Relaxed structures: GaBNP

In GaBNP at 5 GPa, every Ga atom was replaced by Al or In. Each began in the structure of GaBNP, and the atoms and the lattice relaxed at 5 GPa within its symmetry.

AlBNP (P3m1), at 5 GPa, relaxed in PBE (VASP):
{"group": "P3m1", "cell": {"a": 3.143, "c": 5.281}, "sites": [["Al", "1b", "1/3", "2/3", 0.4528], ["B", "1a", 0, 0, 0.0458], ["N", "1a", 0, 0, 0.3478], ["P", "1b", "1/3", "2/3", 0.9035]]}

InBNP (P3m1), at 5 GPa, relaxed in PBE (VASP):
{"group": "P3m1", "cell": {"a": 3.328, "c": 5.673}, "sites": [["B", "1a", 0, 0, 0.0424], ["In", "1b", "1/3", "2/3", 0.4775], ["N", "1a", 0, 0, 0.3122], ["P", "1b", "1/3", "2/3", 0.9179]]}
